Relaxed structures: SnSi2O6

Hydrostatic pressure was applied to SnSi2O6. The atoms and the lattice relaxed at each pressure.

SnSi2O6 (C222), at 2.5 GPa, relaxed in PBE (VASP):
{"group": "C222", "cell": {"a": 5.215, "b": 9.435, "c": 5.875}, "sites": [["O", "4g", 0, 0.2354, 0], ["O", "8l", 0.238, 0.3921, 0.3156], ["Si", "4k", 0.25, 0.25, 0.1598], ["Sn", "2c", 0, 0.5, 0.5]]}

SnSi2O6 (C222), at 5 GPa, relaxed in PBE (VASP):
{"group": "C222", "cell": {"a": 5.193, "b": 9.198, "c": 5.859}, "sites": [["O", "4g", 0, 0.2404, 0], ["O", "8l", 0.247, 0.3954, 0.3157], ["Si", "4k", 0.25, 0.25, 0.16], ["Sn", "2c", 0, 0.5, 0.5]]}

SnSi2O6 (C222), at 7.5 GPa, relaxed in PBE (VASP):
{"group": "C222", "cell": {"a": 5.174, "b": 8.839, "c": 5.895}, "sites": [["O", "4g", 0, 0.2465, 0], ["O", "8l", 0.2443, 0.0993, 0.3136], ["Si", "4k", 0.25, 0.25, 0.1586], ["Sn", "2c", 0, 0.5, 0.5]]}

SnSi2O6 (C222), at 7.5 GPa, relaxed in r2SCAN (VASP):
{"group": "C222", "cell": {"a": 5.129, "b": 8.766, "c": 5.867}, "sites": [["O", "4g", 0, 0.2454, 0], ["O", "8l", 0.2477, 0.0999, 0.3137], ["Si", "4k", 0.25, 0.25, 0.1583], ["Sn", "2c", 0, 0.5, 0.5]]}

SnSi2O6 (C222), at 10 GPa, relaxed in PBE (VASP):
{"group": "C222", "cell": {"a": 5.224, "b": 7.8, "c": 6.15}, "sites": [["O", "4h", 0, 0.2485, 0.5], ["O", "8l", 0.2398, 0.0816, 0.8014], ["Si", "4k", 0.25, 0.25, 0.6485], ["Sn", "2b", 0, 0.5, 0]]}
